Relaxed structures: CoAg2Al2

In CoAg2Al2, every Ag atom was replaced by Cu, Ru or Pt. Each began in the structure of CoAg2Al2, and the atoms and the lattice relaxed within its symmetry.

CoAg2Al2 (Imm2), relaxed in PBEsol (VASP):
{"group": "Imm2", "cell": {"a": 2.918, "b": 3.485, "c": 14.343}, "sites": [["Ag", "2a", 0, 0, 0.1922], ["Ag", "2a", 0, 0, 0.8068], ["Al", "2a", 0, 0, 0.5943], ["Al", "2a", 0, 0, 0.9833], ["Co", "2a", 0, 0, 0.4233]]}

CoCu2Al2 (Imm2), relaxed in r2SCAN (VASP):
{"group": "Imm2", "cell": {"a": 2.776, "b": 3.384, "c": 13.114}, "sites": [["Al", "2a", 0, 0, 0.6059], ["Al", "2a", 0, 0, 0.9834], ["Co", "2a", 0, 0, 0.4081], ["Cu", "2a", 0, 0, 0.2038], ["Cu", "2a", 0, 0, 0.7988]]}

CoCu2Al2 (Imm2), relaxed in PBEsol (VASP):
{"group": "Imm2", "cell": {"a": 2.776, "b": 3.393, "c": 13.064}, "sites": [["Al", "2a", 0, 0, 0.6063], ["Al", "2a", 0, 0, 0.983], ["Co", "2a", 0, 0, 0.4075], ["Cu", "2a", 0, 0, 0.2046], ["Cu", "2a", 0, 0, 0.7987]]}

CoRu2Al2 (Imm2), relaxed in PBEsol (VASP):
{"group": "Imm2", "cell": {"a": 2.726, "b": 3.684, "c": 12.896}, "sites": [["Al", "2a", 0, 0, 0.6025], ["Al", "2a", 0, 0, 0.9897], ["Co", "2a", 0, 0, 0.4062], ["Ru", "2a", 0, 0, 0.2019], ["Ru", "2a", 0, 0, 0.7997]]}

CoPt2Al2 (Imm2), relaxed in r2SCAN (VASP):
{"group": "Imm2", "cell": {"a": 2.763, "b": 3.685, "c": 13.498}, "sites": [["Al", "2a", 0, 0, 0.6021], ["Al", "2a", 0, 0, 0.9878], ["Co", "2a", 0, 0, 0.4191], ["Pt", "2a", 0, 0, 0.1831], ["Pt", "2a", 0, 0, 0.8079]]}

CoPt2Al2 (Imm2), relaxed in PBEsol (VASP):
{"group": "Imm2", "cell": {"a": 2.753, "b": 3.685, "c": 13.412}, "sites": [["Al", "2a", 0, 0, 0.6029], ["Al", "2a", 0, 0, 0.9878], ["Co", "2a", 0, 0, 0.4172], ["Pt", "2a", 0, 0, 0.1848], ["Pt", "2a", 0, 0, 0.8073]]}

CoPt2Al2 (Imm2), held on the lattice of CoAg2Al2, spin-polarized, relaxed in PBEsol (VASP):
{"group": "Imm2", "cell": {"a": 2.918, "b": 3.485, "c": 14.343}, "sites": [["Al", "2a", 0, 0, 0.6038], ["Al", "2a", 0, 0, 0.9852], ["Co", "2a", 0, 0, 0.4168], ["Pt", "2a", 0, 0, 0.1841], ["Pt", "2a", 0, 0, 0.81]]}
